Relaxed structures: MgZn5O6

In MgZn5O6, every Mg atom was replaced by Cu or Cd. Each began in the structure of MgZn5O6, and the atoms and the lattice relaxed within its symmetry.

CuZn5O6 (P3m1), spin-polarized, relaxed in PBE (Quantum ESPRESSO):
{"group": "P3m1", "cell": {"a": 3.268, "c": 15.873}, "sites": [["Cu", "1a", 0, 0, 0.168], ["O", "1a", 0, 0, 0.0398], ["O", "1a", 0, 0, 0.3728], ["O", "1a", 0, 0, 0.7069], ["O", "1b", "1/3", "2/3", 0.2051], ["O", "1b", "1/3", "2/3", 0.5399], ["O", "1b", "1/3", "2/3", 0.8737], ["Zn", "1a", 0, 0, 0.4996], ["Zn", "1a", 0, 0, 0.8338], ["Zn", "1b", "1/3", "2/3", 0.0009], ["Zn", "1b", "1/3", "2/3", 0.3321], ["Zn", "1b", "1/3", "2/3", 0.6667]]}

CdZn5O6 (P3m1), relaxed in PBE (Quantum ESPRESSO):
{"group": "P3m1", "cell": {"a": 3.324, "c": 16.336}, "sites": [["Cd", "1a", 0, 0, 0.1626], ["O", "1a", 0, 0, 0.0255], ["O", "1a", 0, 0, 0.3832], ["O", "1a", 0, 0, 0.7044], ["O", "1b", "1/3", "2/3", 0.2241], ["O", "1b", "1/3", "2/3", 0.5438], ["O", "1b", "1/3", "2/3", 0.865], ["Zn", "1a", 0, 0, 0.5054], ["Zn", "1a", 0, 0, 0.8268], ["Zn", "1b", "1/3", "2/3", 0.345], ["Zn", "1b", "1/3", "2/3", 0.6661], ["Zn", "1b", "1/3", "2/3", 0.9873]]}

CdZn5O6 (P3m1), held on the lattice of MgZn5O6, relaxed in PBE (Quantum ESPRESSO):
{"group": "P3m1", "cell": {"a": 3.286, "c": 15.797}, "sites": [["Cd", "1a", 0, 0, 0.1625], ["O", "1a", 0, 0, 0.0236], ["O", "1a", 0, 0, 0.3826], ["O", "1a", 0, 0, 0.7033], ["O", "1b", "1/3", "2/3", 0.2241], ["O", "1b", "1/3", "2/3", 0.543], ["O", "1b", "1/3", "2/3", 0.8635], ["Zn", "1a", 0, 0, 0.5069], ["Zn", "1a", 0, 0, 0.8277], ["Zn", "1b", "1/3", "2/3", 0.3468], ["Zn", "1b", "1/3", "2/3", 0.6674], ["Zn", "1b", "1/3", "2/3", 0.988]]}
